Relaxed structures: MgCdS2

In MgCdS2, one Cd atom in 7 was replaced by Al, Ga or In. All runs used one cell of 28 atoms, in which the atoms and the lattice relaxed.

Al substituting for Cd in MgCdS2 (R-3m), 1 in 7, relaxed in r2SCAN (VASP):
{"group": "R-3", "cell": {"a": 9.951, "c": 18.396}, "sites": [["Al", "3b", 0, 0, 0.5], ["Cd", "18f", 0.0468, 0.8101, 0.1656], ["Mg", "3a", 0, 0, 0], ["Mg", "18f", 0.0486, 0.8113, 0.6659], ["S", "6c", 0, 0, 0.2544], ["S", "18f", 0.0463, 0.8245, 0.418], ["S", "18f", 0.0512, 0.8095, 0.923]]}

Al substituting for Cd in MgCdS2 (R-3m), 1 in 7, relaxed in PBEsol (VASP):
{"group": "R-3", "cell": {"a": 9.895, "c": 18.251}, "sites": [["Al", "3a", 0, 0, 0], ["Cd", "18f", 0.0473, 0.2371, 0.6656], ["Mg", "3b", 0, 0, 0.5], ["Mg", "18f", 0.0469, 0.2376, 0.1668], ["S", "6c", 0, 0, 0.2464], ["S", "18f", 0.0458, 0.222, 0.9181], ["S", "18f", 0.0509, 0.2416, 0.4222]]}

Al substituting for Cd in MgCdS2 (R-3m), 1 in 7, relaxed in LDA (CP2K):
{"group": "R-3", "cell": {"a": 9.876, "c": 18.173}, "sites": [["Al", "3b", 0, 0, 0.5], ["Cd", "18f", 0.0475, 0.8102, 0.1658], ["Mg", "3a", 0, 0, 0], ["Mg", "18f", 0.0469, 0.8088, 0.667], ["S", "6c", 0, 0, 0.2531], ["S", "18f", 0.0455, 0.8241, 0.4186], ["S", "18f", 0.0507, 0.8092, 0.9216]]}

Ga substituting for Cd in MgCdS2 (R-3m), 1 in 7, relaxed in r2SCAN (VASP):
{"group": "R-3", "cell": {"a": 9.95, "c": 18.466}, "sites": [["Cd", "18f", 0.0484, 0.2388, 0.6662], ["Ga", "3a", 0, 0, 0], ["Mg", "3b", 0, 0, 0.5], ["Mg", "18f", 0.0471, 0.2376, 0.1667], ["S", "6c", 0, 0, 0.2465], ["S", "18f", 0.047, 0.2322, 0.9138], ["S", "18f", 0.0499, 0.2397, 0.4217]]}

Ga substituting for Cd in MgCdS2 (R-3m), 1 in 7, relaxed in PBEsol (VASP):
{"group": "R-3", "cell": {"a": 9.895, "c": 18.314}, "sites": [["Cd", "18f", 0.0484, 0.8097, 0.1661], ["Ga", "3b", 0, 0, 0.5], ["Mg", "3a", 0, 0, 0], ["Mg", "18f", 0.0466, 0.8088, 0.667], ["S", "6c", 0, 0, 0.2528], ["S", "18f", 0.0466, 0.8159, 0.4147], ["S", "18f", 0.0501, 0.8101, 0.9213]]}

Ga substituting for Cd in MgCdS2 (R-3m), 1 in 7, relaxed in LDA (CP2K):
{"group": "R-3", "cell": {"a": 9.877, "c": 18.222}, "sites": [["Cd", "18f", 0.0483, 0.2383, 0.6662], ["Ga", "3a", 0, 0, 0], ["Mg", "3b", 0, 0, 0.5], ["Mg", "18f", 0.0465, 0.2382, 0.1669], ["S", "6c", 0, 0, 0.2475], ["S", "18f", 0.0462, 0.2293, 0.9158], ["S", "18f", 0.0504, 0.2402, 0.4208]]}

In substituting for Cd in MgCdS2 (R-3m), 1 in 7, relaxed in r2SCAN (VASP):
{"group": "R-3", "cell": {"a": 9.994, "c": 18.562}, "sites": [["Cd", "18f", 0.046, 0.2361, 0.6665], ["In", "3a", 0, 0, 0], ["Mg", "3b", 0, 0, 0.5], ["Mg", "18f", 0.0497, 0.2389, 0.1668], ["S", "6c", 0, 0, 0.2456], ["S", "18f", 0.0479, 0.238, 0.9121], ["S", "18f", 0.0479, 0.2384, 0.4214]]}

In substituting for Cd in MgCdS2 (R-3m), 1 in 7, relaxed in PBEsol (VASP):
{"group": "R-3", "cell": {"a": 9.942, "c": 18.412}, "sites": [["Cd", "18f", 0.0458, 0.8098, 0.1664], ["In", "3b", 0, 0, 0.5], ["Mg", "3a", 0, 0, 0], ["Mg", "18f", 0.0498, 0.811, 0.6669], ["S", "6c", 0, 0, 0.2538], ["S", "18f", 0.0477, 0.8092, 0.9209], ["S", "18f", 0.0482, 0.8107, 0.4128]]}

In substituting for Cd in MgCdS2 (R-3m), 1 in 7, relaxed in LDA (CP2K):
{"group": "R-3", "cell": {"a": 9.919, "c": 18.322}, "sites": [["Cd", "18f", 0.046, 0.2361, 0.6664], ["In", "3a", 0, 0, 0], ["Mg", "3b", 0, 0, 0.5], ["Mg", "18f", 0.0496, 0.2389, 0.1669], ["S", "6c", 0, 0, 0.2466], ["S", "18f", 0.0478, 0.2387, 0.4205], ["S", "18f", 0.048, 0.2366, 0.9136]]}
